Hexagonal BaTiBi3 from first principles

The starting structure is a calculated one from the Alexandria database (agm003718723).

Method
Our DFT code relaxed the cell in r2SCAN, with our DFT code's soft PAW datasets, plane waves to 500 eV, Gaussian smearing of 0.1 eV. That geometry also served for the hybrid HSE06 (our DFT code). A copy was also relaxed with PBEsol (our DFT code).

Computing times, on virtual CPUs of a shared Intel Xeon server
Method | k-points | One run
r2SCAN (our DFT code) | 5×5×5 | 88 s on 1 CPU
r2SCAN (VASP) | 5×5×5 | not given
PBEsol (our DFT code) | 5×5×5 | 32 s on 1 CPU
r2SCAN+rVV10 (our DFT code) | 5×5×5 | 45 s on 1 CPU
HSE06 (our DFT code) | 5×5×5 | 72 s on 8 CPUs
PBEsol+DMFT (w2dynamics) | 6×6×6 | not given
One run is the wall time to compute the 10-atom cell from scratch, at fixed geometry with those k-points, plus any analysis of its bands, orbitals and charges, which differs between methods. DMFT's k-points and times are for primitive cells, which can have fewer atoms, and one run covers its bands and all the iterations of its loop.

HSE06 tends to make a metal's bands too wide and its moments too large, so a GGA is often nearer to measurement. The density of states is a broadened average over interpolated bands, and can be 20% or more from the value at the Fermi level itself.

Structure
The crystal is hexagonal (P63/mmc). Its primitive cell in JSON:
{"lattice_angstrom": [[7.5958, 0.0, 0.0], [-3.7979, 6.5782, 0.0], [0.0, 0.0, 6.4062]], "species": ["Ti", "Ti", "Ba", "Ba", "Bi", "Bi", "Bi", "Bi", "Bi", "Bi"], "fractional": [[0.0, 0.0, 0.5], [0.0, 0.0, 0.0], [0.3333, 0.6667, 0.75], [0.6667, 0.3333, 0.25], [0.8211, 0.6422, 0.75], [0.1789, 0.3578, 0.25], [0.1789, 0.8211, 0.25], [0.8211, 0.1789, 0.75], [0.3578, 0.1789, 0.75], [0.6422, 0.8211, 0.25]]}

Properties
Property | r2SCAN | HSE06 | PBEsol
Formation energy (eV/atom) | −0.544 | n/a | −0.488
Volume per atom (Å³) | 32.01 | n/a | 30.40
Bulk modulus (GPa) | n/a | n/a | 47
Density of states at E_F (states/eV per atom) | 0.52 | 0.43 | 0.61
Shear modulus (GPa) | n/a | n/a | 13

It has no band gap in r2SCAN, and the states at the Fermi level are mainly Bi p and Ti d. It has none in HSE06 either. Dynamical mean-field theory (PBEsol+DMFT in w2dynamics; U = 3.7 eV and J = 0.57 eV on Ti d) describes the paramagnet at 600 K. Such results depend on U and J. The paramagnet is a Fermi liquid. It has a mass enhancement of 1.1 and no large unscreened d moment.

Stability
At 0 K, PBEsol finds no imaginary vibration at the zone centre.